Relaxed structures: MnFe2Ge

One point defect at a time was put into MnFe2Ge: Mn vacancy; Ge-on-Mn antisite. The perfect cell has 32 atoms. Its lattice was held, and the atoms relaxed.

MnFe2Ge (R-3m), spin-polarized, relaxed in PBE (doubtful):
{"group": "R-3m", "cell": {"a": 4.027, "c": 9.886}, "sites": [["Fe", "6c", 0, 0, 0.2531], ["Ge", "3a", 0, 0, 0], ["Mn", "3b", 0, 0, 0.5]]}

A neutral Mn vacancy in MnFe2Ge (R-3m), 32-atom cell, spin-polarized, relaxed in PBE:
{"group": "R-3m", "cell": {"a": 8.053, "c": 19.773}, "sites": [["Fe", "6c", 0, 0, 0.127], ["Fe", "6c", 0, 0, 0.3767], ["Fe", "18h", 0.0007, 0.5004, 0.1243], ["Fe", "18h", 0.0035, 0.5017, 0.3757], ["Ge", "6c", 0, 0, 0.2505], ["Ge", "18h", 0.006, 0.503, 0.7488], ["Mn", "3b", 0, 0, 0.5], ["Mn", "9d", 0, 0.5, 0.5], ["Mn", "9e", 0, 0.5, 0]]}

A neutral Ge-on-Mn antisite in MnFe2Ge (R-3m), 32-atom cell, spin-polarized, relaxed in PBE (doubtful):
{"group": "R-3m", "cell": {"a": 8.053, "c": 19.773}, "sites": [["Fe", "6c", 0, 0, 0.1228], ["Fe", "6c", 0, 0, 0.3759], ["Fe", "18h", 0.0018, 0.5009, 0.8775], ["Fe", "18h", 0.004, 0.502, 0.6253], ["Ge", "3a", 0, 0, 0], ["Ge", "6c", 0, 0, 0.2502], ["Ge", "18h", 0.0059, 0.5029, 0.2472], ["Mn", "3b", 0, 0, 0.5], ["Mn", "9d", 0, 0.5, 0.5], ["Mn", "9e", 0, 0.5, 0]]}
